Crystal record: Ti4CuAl3 (P4/mmm)

Ti4CuAl3 was built from Ni4CuAl3 (P4/mmm) by replacing Ni by Ti.

Method
Structure relaxed by r2SCAN in our DFT code. Relaxed separately: PBEsol (our DFT code).

Computing times, on virtual CPUs of a shared AMD EPYC server
Method | k-points | One run
r2SCAN (our DFT code) | 12×12×3 | 38 s on 1 CPU
PBEsol (our DFT code) | 12×12×3 | 23 s on 1 CPU
r2SCAN+rVV10 (VASP) | 12×12×3 | not given
TM (VASP) | 12×12×3 | not given
HSE06 (our DFT code) | 10×10×3 | 47 s on 4 CPUs
HSE12s (our DFT code) | 10×10×3 | 53 s on 4 CPUs
One run is the wall time to compute the 8-atom cell from scratch, at fixed geometry with those k-points, plus any analysis of its bands, orbitals and charges, which differs between methods.

The cell's proportions changed by 42% as it relaxed. The resistivity is only the part that phonons cause in a perfect, ordered crystal, by the Boltzmann equation with harmonic phonons and no thermal expansion. In tests, half of 74 compounds measured 1.1 to 2 times r2SCAN's value, or 1.2 to 2.1 times PBEsol's, in part from their defects. A quarter measured more, carbides often several times as much, and a few about a third less than was computed. The mean over directions is the inverse of the mean conductivity, and is near a polycrystal's value.

Structure
The crystal is tetragonal (P4/mmm). Its primitive cell in JSON:
{"lattice_angstrom": [[2.8049, 0.0, 0.0], [0.0, 2.8049, 0.0], [0.0, 0.0, 15.7809]], "species": ["Al", "Al", "Al", "Ti", "Ti", "Ti", "Ti", "Cu"], "fractional": [[0.5, 0.5, 0.5], [0.5, 0.5, 0.2412], [0.5, 0.5, 0.7588], [0.0, 0.0, 0.115], [0.0, 0.0, 0.885], [0.0, 0.0, 0.3695], [0.0, 0.0, 0.6305], [0.5, 0.5, 0.0]]}

Properties
Property | r2SCAN | PBEsol
Formation energy (eV/atom) | −0.364 | −0.341
Volume per atom (Å³) | 15.52 | 15.24
Resistivity from phonons at 300 K (mean over directions), in μΩ cm | 24.54 | 23.73
Bulk modulus (GPa) | n/a | 125

It has no band gap in r2SCAN, and the states at the Fermi level are mainly Ti d. It has none in HSE06 or HSE12s either. The force field EAM disagrees on the bulk modulus, giving 78 GPa.

Stability
At 0 K, r2SCAN finds no imaginary vibration in a supercell of 400 atoms.